Relaxed structures: ZrCoZnIn

One point defect at a time was put into ZrCoZnIn: In-on-Zn antisite; Zn-on-Zr antisite. The perfect cell has 32 atoms. Its lattice was held, and the atoms relaxed.

ZrCoZnIn (F-43m), relaxed in r2SCAN+rVV10:
{"group": "F-43m", "cell": {"a": 6.345}, "sites": [["Co", "4d", 0.25, 0.25, 0.75], ["In", "4b", 0, 0, 0.5], ["Zn", "4c", 0.25, 0.25, 0.25], ["Zr", "4a", 0, 0, 0]]}

A neutral In-on-Zn antisite in ZrCoZnIn (F-43m), 32-atom cell, relaxed in r2SCAN:
{"group": "F-43m", "cell": {"a": 12.734}, "sites": [["Co", "4c", 0.25, 0.25, 0.25], ["Co", "4d", 0.25, 0.25, 0.75], ["Co", "24f", 0, 0, 0.2489], ["In", "4a", 0, 0, 0], ["In", "16e", 0.1244, 0.1244, 0.3756], ["In", "16e", 0.1286, 0.1286, 0.8714], ["Zn", "4b", 0, 0, 0.5], ["Zn", "24g", 0.0012, 0.25, 0.75], ["Zr", "16e", 0.1242, 0.1242, 0.6242], ["Zr", "16e", 0.1288, 0.1288, 0.1288]]}

A neutral In-on-Zn antisite in ZrCoZnIn (F-43m), 32-atom cell, relaxed in PBEsol:
{"group": "F-43m", "cell": {"a": 12.654}, "sites": [["Co", "4c", 0.25, 0.25, 0.25], ["Co", "4d", 0.25, 0.25, 0.75], ["Co", "24f", 0, 0, 0.2488], ["In", "4a", 0, 0, 0], ["In", "16e", 0.1244, 0.1244, 0.3756], ["In", "16e", 0.1286, 0.1286, 0.8714], ["Zn", "4b", 0, 0, 0.5], ["Zn", "24g", 0.0011, 0.25, 0.75], ["Zr", "16e", 0.1242, 0.1242, 0.6242], ["Zr", "16e", 0.1287, 0.1287, 0.1287]]}

A neutral In-on-Zn antisite in ZrCoZnIn (F-43m), 32-atom cell, relaxed in r2SCAN+rVV10:
{"group": "F-43m", "cell": {"a": 12.689}, "sites": [["Co", "4c", 0.25, 0.25, 0.25], ["Co", "4d", 0.25, 0.25, 0.75], ["Co", "24f", 0, 0, 0.2488], ["In", "4a", 0, 0, 0], ["In", "16e", 0.1244, 0.1244, 0.3756], ["In", "16e", 0.1286, 0.1286, 0.8714], ["Zn", "4b", 0, 0, 0.5], ["Zn", "24g", 0.0012, 0.25, 0.75], ["Zr", "16e", 0.1242, 0.1242, 0.6242], ["Zr", "16e", 0.1288, 0.1288, 0.1288]]}

A neutral Zn-on-Zr antisite in ZrCoZnIn (F-43m), 32-atom cell, spin-polarized, relaxed in r2SCAN:
{"group": "F-43m", "cell": {"a": 12.734}, "sites": [["Co", "16e", 0.1235, 0.1235, 0.1235], ["Co", "16e", 0.1248, 0.1248, 0.6248], ["In", "4c", 0.25, 0.25, 0.25], ["In", "4d", 0.25, 0.25, 0.75], ["In", "24f", 0, 0, 0.2524], ["Zn", "4a", 0, 0, 0], ["Zn", "16e", 0.1132, 0.1132, 0.8868], ["Zn", "16e", 0.1266, 0.1266, 0.3734], ["Zr", "4b", 0, 0, 0.5], ["Zr", "24g", 0.0062, 0.25, 0.75]]}

A neutral Zn-on-Zr antisite in ZrCoZnIn (F-43m), 32-atom cell, spin-polarized, relaxed in PBEsol:
{"group": "F-43m", "cell": {"a": 12.654}, "sites": [["Co", "16e", 0.1246, 0.1246, 0.6246], ["Co", "16e", 0.1247, 0.1247, 0.1247], ["In", "4c", 0.25, 0.25, 0.25], ["In", "4d", 0.25, 0.25, 0.75], ["In", "24f", 0, 0, 0.2528], ["Zn", "4a", 0, 0, 0], ["Zn", "16e", 0.1126, 0.1126, 0.8874], ["Zn", "16e", 0.1266, 0.1266, 0.3734], ["Zr", "4b", 0, 0, 0.5], ["Zr", "24g", 0.0053, 0.25, 0.75]]}

A neutral Zn-on-Zr antisite in ZrCoZnIn (F-43m), 32-atom cell, spin-polarized, relaxed in r2SCAN+rVV10:
{"group": "F-43m", "cell": {"a": 12.689}, "sites": [["Co", "16e", 0.1233, 0.1233, 0.1233], ["Co", "16e", 0.1248, 0.1248, 0.6248], ["In", "4c", 0.25, 0.25, 0.25], ["In", "4d", 0.25, 0.25, 0.75], ["In", "24f", 0, 0, 0.2524], ["Zn", "4a", 0, 0, 0], ["Zn", "16e", 0.1132, 0.1132, 0.8868], ["Zn", "16e", 0.1265, 0.1265, 0.3735], ["Zr", "4b", 0, 0, 0.5], ["Zr", "24g", 0.0061, 0.25, 0.75]]}
